Relaxed structures: V3Co

In V3Co, one Co atom in 8 was replaced by Li or Ge. All runs used one cell of 32 atoms, in which the atoms and the lattice relaxed.

Li substituting for Co in V3Co (Pm-3n), 1 in 8, relaxed in r2SCAN:
{"group": "Im-3", "cell": {"a": 9.252}, "sites": [["Co", "6b", 0, 0, 0.5], ["Co", "8c", 0.25, 0.25, 0.25], ["Li", "2a", 0, 0, 0], ["V", "24g", 0, 0.1259, 0.2541], ["V", "24g", 0, 0.375, 0.2507]]}

Li substituting for Co in V3Co (Pm-3n), 1 in 8, relaxed in PBEsol:
{"group": "Im-3", "cell": {"a": 9.198}, "sites": [["Co", "6b", 0, 0, 0.5], ["Co", "8c", 0.25, 0.25, 0.25], ["Li", "2a", 0, 0, 0], ["V", "24g", 0, 0.1259, 0.2537], ["V", "24g", 0, 0.375, 0.2508]]}

Li substituting for Co in V3Co (Pm-3n), 1 in 8, relaxed in r2SCAN+rVV10:
{"group": "Im-3", "cell": {"a": 9.229}, "sites": [["Co", "6b", 0, 0, 0.5], ["Co", "8c", 0.25, 0.25, 0.25], ["Li", "2a", 0, 0, 0], ["V", "24g", 0, 0.1259, 0.2539], ["V", "24g", 0, 0.375, 0.2507]]}

Li substituting for Co in V3Co (Pm-3n), 1 in 8, relaxed in HSE06:
{"group": "Im-3", "cell": {"a": 9.196}, "sites": [["Co", "6b", 0, 0, 0.5], ["Co", "8c", 0.25, 0.25, 0.25], ["Li", "2a", 0, 0, 0], ["V", "24g", 0, 0.1255, 0.2548], ["V", "24g", 0, 0.3748, 0.2508]]}

Ge substituting for Co in V3Co (Pm-3n), 1 in 8, relaxed in r2SCAN:
{"group": "Im-3", "cell": {"a": 9.261}, "sites": [["Co", "6b", 0, 0, 0.5], ["Co", "8c", 0.25, 0.25, 0.25], ["Ge", "2a", 0, 0, 0], ["V", "24g", 0, 0.1282, 0.2512], ["V", "24g", 0, 0.3766, 0.2506]]}

Ge substituting for Co in V3Co (Pm-3n), 1 in 8, relaxed in PBEsol:
{"group": "Im-3", "cell": {"a": 9.208}, "sites": [["Co", "6b", 0, 0, 0.5], ["Co", "8c", 0.25, 0.25, 0.25], ["Ge", "2a", 0, 0, 0], ["V", "24g", 0, 0.1281, 0.2514], ["V", "24g", 0, 0.3764, 0.2507]]}

Ge substituting for Co in V3Co (Pm-3n), 1 in 8, relaxed in r2SCAN+rVV10:
{"group": "Im-3", "cell": {"a": 9.237}, "sites": [["Co", "6b", 0, 0, 0.5], ["Co", "8c", 0.25, 0.25, 0.25], ["Ge", "2a", 0, 0, 0], ["V", "24g", 0, 0.1282, 0.2512], ["V", "24g", 0, 0.3766, 0.2505]]}

Ge substituting for Co in V3Co (Pm-3n), 1 in 8, relaxed in HSE06:
{"group": "Im-3", "cell": {"a": 9.205}, "sites": [["Co", "6b", 0, 0, 0.5], ["Co", "8c", 0.25, 0.25, 0.25], ["Ge", "2a", 0, 0, 0], ["V", "24g", 0, 0.1286, 0.2504], ["V", "24g", 0, 0.3774, 0.2506]]}
